Relaxed structures: Cd2SSe

In Cd2SSe at 2 GPa, every Cd atom was replaced by Mg, Zn or Hg. Each began in the structure of Cd2SSe, and the atoms and the lattice relaxed at 2 GPa within its symmetry.

Cd2SSe (I41/amd), at 2 GPa, relaxed in optB88-vdW (SIESTA):
{"group": "I4_1/amd", "origin": 2, "cell": {"a": 5.558, "c": 11.106}, "sites": [["Cd", "8e", 0, 0.25, 0.1175], ["S", "4a", 0, 0.25, 0.875], ["Se", "4b", 0, 0.25, 0.375]]}

Mg2SSe (I41/amd), at 2 GPa, relaxed in r2SCAN (our DFT code):
{"group": "I4_1/amd", "origin": 2, "cell": {"a": 5.298, "c": 10.578}, "sites": [["Mg", "8e", 0, 0.25, 0.1171], ["S", "4a", 0, 0.25, 0.875], ["Se", "4b", 0, 0.25, 0.375]]}

Mg2SSe (I41/amd), at 2 GPa, relaxed in PBEsol (our DFT code):
{"group": "I4_1/amd", "origin": 2, "cell": {"a": 5.275, "c": 10.533}, "sites": [["Mg", "8e", 0, 0.25, 0.117], ["S", "4a", 0, 0.25, 0.875], ["Se", "4b", 0, 0.25, 0.375]]}

Mg2SSe (I41/amd), at 2 GPa, relaxed in HSE06 (our DFT code):
{"group": "I4_1/amd", "origin": 2, "cell": {"a": 5.29, "c": 10.562}, "sites": [["Mg", "8e", 0, 0.25, 0.1169], ["S", "4a", 0, 0.25, 0.875], ["Se", "4b", 0, 0.25, 0.375]]}

Zn2SSe (I41/amd), at 2 GPa, relaxed in r2SCAN (our DFT code):
{"group": "I4_1/amd", "origin": 2, "cell": {"a": 5.157, "c": 10.308}, "sites": [["S", "4a", 0, 0.25, 0.875], ["Se", "4b", 0, 0.25, 0.375], ["Zn", "8e", 0, 0.25, 0.1154]]}

Zn2SSe (I41/amd), at 2 GPa, relaxed in PBEsol (our DFT code):
{"group": "I4_1/amd", "origin": 2, "cell": {"a": 5.114, "c": 10.217}, "sites": [["S", "4a", 0, 0.25, 0.875], ["Se", "4b", 0, 0.25, 0.375], ["Zn", "8e", 0, 0.25, 0.1154]]}

Zn2SSe (I41/amd), at 2 GPa, relaxed in HSE06 (our DFT code):
{"group": "I4_1/amd", "origin": 2, "cell": {"a": 5.171, "c": 10.337}, "sites": [["S", "4a", 0, 0.25, 0.875], ["Se", "4b", 0, 0.25, 0.375], ["Zn", "8e", 0, 0.25, 0.1153]]}

Hg2SSe (I41/amd), at 2 GPa, relaxed in r2SCAN (our DFT code):
{"group": "I4_1/amd", "origin": 2, "cell": {"a": 5.592, "c": 11.126}, "sites": [["Hg", "8e", 0, 0.25, 0.1184], ["S", "4a", 0, 0.25, 0.875], ["Se", "4b", 0, 0.25, 0.375]]}

Hg2SSe (I41/amd), at 2 GPa, relaxed in PBEsol (our DFT code):
{"group": "I4_1/amd", "origin": 2, "cell": {"a": 5.528, "c": 11.008}, "sites": [["Hg", "8e", 0, 0.25, 0.1185], ["S", "4a", 0, 0.25, 0.875], ["Se", "4b", 0, 0.25, 0.375]]}

Hg2SSe (I41/amd), at 2 GPa, relaxed in HSE06 (our DFT code):
{"group": "I4_1/amd", "origin": 2, "cell": {"a": 5.597, "c": 11.054}, "sites": [["Hg", "8e", 0, 0.25, 0.1181], ["S", "4a", 0, 0.25, 0.875], ["Se", "4b", 0, 0.25, 0.375]]}

Hg2SSe (I41/amd), at 2 GPa, relaxed in optB88-vdW (SIESTA):
{"group": "I4_1/amd", "origin": 2, "cell": {"a": 5.592, "c": 11.192}, "sites": [["Hg", "8e", 0, 0.25, 0.1177], ["S", "4a", 0, 0.25, 0.875], ["Se", "4b", 0, 0.25, 0.375]]}
